Relaxed structures from a DFT study of Si (Fd-3m) with Sn on 0.781% of the Si sites (3.9×10²⁰ cm⁻³); periodic array of neutral dopants, at the undoped r2SCAN lattice

They can include metastable forms, forms that only their symmetry keeps from distorting, and reference structures, such as a clean host or a free molecule. Many lattices were held, and may come from another functional.

A doped cell (127 Si and 1 Sn atoms), relaxed in r2SCAN on the undoped crystal's lattice:
128
Lattice="0 10.8887 10.8887 10.8887 0 10.8887 10.8887 10.8887 0" pbc="T T T"
Si 0.653 0.683 0.708
Si 3.401 3.43 0.708
Si 6.125 6.125 0.68
Si 8.847 8.847 0.68
Si 3.403 0.681 3.406
Si 0.68 3.403 3.404
Si 6.125 3.402 3.403
Si 3.405 6.125 3.403
Si 8.847 6.125 3.403
Si 6.125 8.847 3.402
Si 11.57 8.847 3.403
Si 8.847 11.567 3.403
Si 4.764 4.764 4.764
Si 7.486 7.486 4.764
Si 10.208 10.208 4.764
Si 12.93 12.931 4.764
Si 6.125 0.681 6.125
Si 3.403 3.403 6.125
Si 8.847 3.402 6.125
Si 0.68 6.123 6.124
Si 6.125 6.125 6.125
Si 11.57 6.125 6.125
Si 3.401 8.819 6.097
Si 8.847 8.847 6.125
Si 14.291 8.847 6.125
Si 6.153 11.571 6.097
Si 11.569 11.569 6.125
Si 8.848 14.292 6.124
Si 7.486 4.764 7.486
Si 4.762 7.484 7.488
Si 10.208 7.486 7.486
Si 7.488 10.21 7.488
Si 12.93 10.208 7.486
Si 10.209 12.931 7.485
Si 15.653 12.93 7.486
Si 12.93 15.652 7.485
Si 8.844 0.681 8.847
Si 6.125 3.403 8.847
Si 11.542 3.43 8.849
Si 3.403 6.122 8.847
Si 8.847 6.125 8.845
Si 14.291 6.128 8.847
Si 0.653 8.819 8.845
Si 6.153 8.819 8.849
Si 11.569 8.847 8.847
Si 17.014 8.847 8.847
Sn 3.403 11.569 8.847
Si 8.85 11.569 8.847
Si 14.291 11.569 8.847
Si 6.153 14.319 8.845
Si 11.569 14.292 8.847
Si 8.847 17.014 8.849
Si 10.194 4.778 10.208
Si 7.5 7.472 10.208
Si 12.93 7.487 10.209
Si 10.209 10.208 10.209
Si 15.653 10.208 10.208
Si 7.488 12.928 10.206
Si 12.93 12.93 10.208
Si 18.374 12.931 10.209
Si 10.208 15.653 10.208
Si 15.653 15.652 10.209
Si 12.932 18.373 10.206
Si 4.86 10.112 10.305
Si 8.846 3.403 11.57
Si 6.126 6.123 11.57
Si 11.569 6.126 11.57
Si 3.405 8.819 11.597
Si 8.848 8.846 11.57
Si 14.292 8.847 11.569
Si 6.153 11.567 11.597
Si 11.569 11.569 11.57
Si 17.014 11.569 11.57
Si 8.847 14.291 11.569
Si 14.291 14.292 11.57
Si 11.57 17.013 11.569
Si 12.93 4.778 12.945
Si 10.208 7.486 12.931
Si 15.653 7.486 12.931
Si 7.5 10.208 12.945
Si 12.93 10.208 12.93
Si 18.375 10.208 12.931
Si 4.762 12.928 12.932
Si 10.208 12.93 12.931
Si 15.653 12.931 12.93
Si 21.082 12.93 12.945
Si 7.486 15.652 12.93
Si 12.93 15.653 12.931
Si 18.375 15.653 12.931
Si 10.209 18.375 12.93
Si 15.653 18.36 12.945
Si 12.932 21.099 12.932
Si 8.847 6.125 14.291
Si 6.126 8.846 14.293
Si 11.569 8.846 14.29
Si 8.847 11.571 14.291
Si 14.291 11.569 14.288
Si 11.57 14.291 14.291
Si 17.014 14.292 14.29
Si 14.29 17.014 14.291
Si 12.93 7.472 15.638
Si 10.194 10.208 15.638
Si 18.389 12.93 15.638
Si 15.653 15.667 15.638
Si 15.651 10.21 15.651
Si 7.486 12.93 15.652
Si 12.932 12.928 15.651
Si 10.209 15.652 15.653
Si 21.097 15.653 15.652
Si 12.93 18.374 15.652
Si 18.375 18.374 15.652
Si 15.653 21.096 15.653
Si 8.846 8.846 17.013
Si 11.542 11.567 16.986
Si 14.294 14.319 16.986
Si 17.014 17.015 17.013
Si 12.834 10.112 18.278
Si 15.749 13.027 18.278
Si 10.206 12.928 18.377
Si 12.932 15.654 18.377
Si 18.389 15.667 18.375
Si 15.653 18.375 18.374
Si 21.082 18.36 18.375
Si 18.374 21.096 18.374
Si 15.651 15.654 21.095
Si 18.375 18.374 21.097
Si 21.095 21.099 21.095
Si 12.834 13.027 21.193
